Magnetic moments of NaPtCoF6 (P42nm)

The starting structure is that of LiNiRhF6 (P42nm), with Ni replaced by Co, Rh replaced by Pt, and Li replaced by Na.

VASP relaxed the atoms and the lattice in PBE+U, with PBE PAW potentials (F, Na_pv, Co, Pt), a 520 eV cutoff, Gaussian smearing of 0.05 eV, U = 3.32 eV on Co d and 5×5×2 k-points along the computed cell's own vectors. r2SCAN was run once at that geometry, with no U, from the same starting spins. The spins are collinear and spin–orbit coupling is left out, so no moment has an orbital part. An atom's moment is the part within a sphere round it, so the atoms' moments needn't add up to the cell's. In a test, such moments on V to Ni lay typically 0.2 to 0.4 μB from measured ordered moments. In a test, a search of spin orders like the one below ended with antiparallel spins for three in four known antiferromagnets, and with parallel ones for seven in eight ferromagnets.

Computing times, on virtual CPUs of a shared Intel Xeon server
Method | k-points | Work | Runs | Total CPU time
PBE+U (VASP) | 5×5×2 | 1 cell of 18 atoms, relaxed | 13 | 8.6 h
r2SCAN (VASP) | 5×5×2 | 1 cell of 18 atoms, fixed geometry | 1 | 2.9 h
A total includes any relaxation, mostly from another method's geometry, and further runs for band edges, spin states, other properties or references, whose cells and meshes can differ.

A machine-learned potential finds that the relaxed structure, once disturbed, distorts and gains about 12 meV per atom or more. The PBE+U formation energy is against the pure elements, each relaxed by the same method but with no U on Co. It includes the fitted corrections of Wang et al. (2021) that the Materials Project uses: −0.462 eV for each F and −1.638 eV for each Co. In a test on known compounds, such values lay typically 0.05 eV per atom from measured enthalpies, and over 0.18 in one case of ten. It doesn't show whether the crystal is stable against other compounds.

Net spin moment of the 18-atom cell: PBE+U gives 4.00 μB, r2SCAN gives 4.00 μB
Formation energy: PBE+U gives −2.098 eV/atom
Volume: PBE+U gives 13.43 Å³ per atom

In PBE+U the state given has antiparallel spins that don't cancel, and a gap at the computed k-points. Its spins started with sizes of 0.6 μB on Co. The crystal was first relaxed from a start with parallel spins, and one other pattern of signs was then tried at that geometry. The first state is the one given. The other had antiparallel spins that cancel, and lay 27 meV per atom of Co above it. An order that wasn't tried may lie lower. The relaxation kept the symmetry of the atoms and their starting spins. Any distortions of under 0.02 Å were then averaged out.

The crystal is tetragonal (P42nm). Its 18-atom cell in fractional coordinates:
a, b, c = 4.891, 4.891, 10.102 Å; α, β, γ = 90°, 90°, 90°
F 0.1823 0.8177 0.5045
F 0.8177 0.1823 0.5045
F 0.3177 0.3177 0.0045
F 0.6823 0.6823 0.0045
F 0.21 0.79 0.1751
F 0.79 0.21 0.1751
F 0.29 0.29 0.6751
F 0.71 0.71 0.6751
F 0.7885 0.2115 0.8235
F 0.2115 0.7885 0.8235
F 0.7115 0.7115 0.3235
F 0.2885 0.2885 0.3235
Na 0.5 0.5 0.5002
Na 0 0 0.0002
Co 0.5 0.5 0.163
Co 0 0 0.663
Pt 0.5 0.5 0.8306
Pt 0 0 0.3306

Spin moments in μB, in the same order of atoms:
PBE+U: −0.04 −0.04 −0.04 −0.04 −0.04 −0.04 −0.04 −0.04 0.02 0.02 0.02 0.02 0.00 0.00 2.76 2.76 −0.65 −0.65
r2SCAN: −0.02 −0.02 −0.02 −0.02 −0.03 −0.03 −0.03 −0.03 0.02 0.02 0.02 0.02 0.00 0.00 2.75 2.75 −0.71 −0.71